TaZrTe3S (Pm)

TaZrTe3S was modelled from TaPtS4 (P2/m; itself made from PtSe2 by substitution) by replacing Pt by Zr, then replacing 75% of the S by Te in an ordered pattern.

We optimised the atoms and lattice with plane-wave PBE+D3(BJ) in VASP, keeping the symmetry.

Computing times, on virtual CPUs of a shared server
Method | k-points | One run
PBE+D3(BJ) (VASP) | 7×11×6 | 4.7 min on 1 CPU
r2SCAN+rVV10 (VASP) | 7×11×6 | 4 min on 6 CPUs
One run is the wall time to compute the 6-atom cell from scratch, at fixed geometry with those k-points, plus any analysis of its bands, orbitals and charges, which differs between methods.

The density of states is a broadened average over interpolated bands, and can be 20% or more from the value at the Fermi level itself. The formation energy's elemental references include the S8 molecule.

data_TaZrTe3S
_symmetry_space_group_name_H-M 'Pm'
_symmetry_Int_Tables_number 6
_cell_length_a 6.375
_cell_length_b 3.659
_cell_length_c 6.517
_cell_angle_alpha 90
_cell_angle_beta 90.46
_cell_angle_gamma 90
loop_
_atom_site_label
_atom_site_fract_x
_atom_site_fract_y
_atom_site_fract_z
Te1 0.1623 0.5 0.2666
Te2 0.3205 0 0.7046
Te3 0.6766 0 0.2868
S1 0.8424 0.5 0.7712
Ta1 0.9873 0 0.9824
Zr1 0.511 0.5 0.9883

Method | Formation energy (eV/atom) | Volume per atom (Å³) | Density of states within 0.4 eV of E_F (states/eV per atom)
PBE+D3(BJ) | −0.765 | 25.34 | 0.51

It has no band gap in PBE+D3(BJ), and the states at the Fermi level are mainly Ta d, Zr d and Te p.

Its PBE+D3(BJ) energy of mixing from TaZrS4 and TaZrTe4 in the P2/m structure is +23 meV/atom.